Trigonal TlNiScF6 from first principles

TlNiScF6 was built from TlNiGaF6 (P312) by replacing Ga by Sc.

Method
VASP relaxed the cell in r2SCAN, with PBE PAW potentials (F, Sc_sv, Ni, Tl_d), a 520 eV cutoff, Gaussian smearing of 0.02 eV. That geometry also served for the hybrid HSE06 (VASP). A copy was also relaxed with PBEsol (GPAW).

Computing times, on virtual CPUs of a shared Intel Xeon server
Method | k-points | One run
r2SCAN (VASP) | 5×5×4 | not given
PBEsol (GPAW) | 5×5×4 | 2.4 min on 2 CPUs
TPSS (VASP) | 5×5×4 | not given
SCAN+rVV10 (VASP) | 5×5×4 | not given
DD-RSH-CAM (VASP) | 3×3×2 | not given
HSE06 (VASP) | 3×3×3 | not given
PBEsol+DMFT (w2dynamics) | 8×8×6 | not given
One run is the wall time to compute the 9-atom cell from scratch, at fixed geometry with those k-points, plus any analysis of its bands, orbitals and charges, which differs between methods. One run of DD-RSH-CAM (VASP) leaves out the run for its permittivity. Semilocal runs correct the energies, forces and stresses of HSE06 (VASP) for a coarse k-mesh, and a single run's time leaves them out. DMFT's k-points and times are for primitive cells, which can have fewer atoms, and one run covers its bands and all the iterations of its loop.

Spin-orbit coupling is left out of the properties listed below, though the crystal holds Tl. The HSE06 k-mesh is coarse, which can put its gap about 0.05 eV off. The spins were started parallel, and another order may lie lower.

Properties
Property | r2SCAN | HSE06 | PBEsol
Band gap (eV) | 3.37 | 5.73 | 1.60
Formation energy (eV/atom) | −3.059 | n/a | −2.660
Spin moment per atom (μB) | 0.22 | 0.22 | 0.22
Volume per atom (Å³) | 16.84 | n/a | 16.61
Bulk modulus (GPa) | 41 | n/a | 39
Harmonic-mean electron mass (m_e) | 4.681 | 3.331 | 4.890

In r2SCAN the valence edge is mainly Ni d; the conduction edge is mainly Ni d. The hybrid DD-RSH-CAM in the program VASP disagrees on the band gap, giving 8.63 eV. Dynamical mean-field theory (PBEsol+DMFT in w2dynamics; U = 8.9 eV and J = 0.93 eV on Ni d; a static U of 12 eV on F p) describes the paramagnet at 600 K. Such results depend on U and J, and a gap is typically 0.6 eV off. The paramagnet is an insulator, whose states are 1% Ni d just below the gap and 0% just above. It has a gap of about 4.4 eV and unscreened d moments of up to 1.9 μB.

Stability
At 0 K, PBEsol finds no imaginary vibration at the zone centre.

Structure
data_TlNiScF6
_symmetry_space_group_name_H-M 'P312'
_symmetry_Int_Tables_number 149
_cell_length_a 5.405
_cell_length_b 5.405
_cell_length_c 5.99
_cell_angle_alpha 90
_cell_angle_beta 90
_cell_angle_gamma 120
loop_
_atom_site_label
_atom_site_fract_x
_atom_site_fract_y
_atom_site_fract_z
F1 0.0029 0.6235 0.3156
Ni1 0.3333 0.6667 0.5
Sc1 0.6667 0.3333 0.5
Tl1 0 0 0

Sc has 6 F at 2.03 Å; Tl has 6 F at 2.78 Å; Ni has 6 F at 2.01 Å.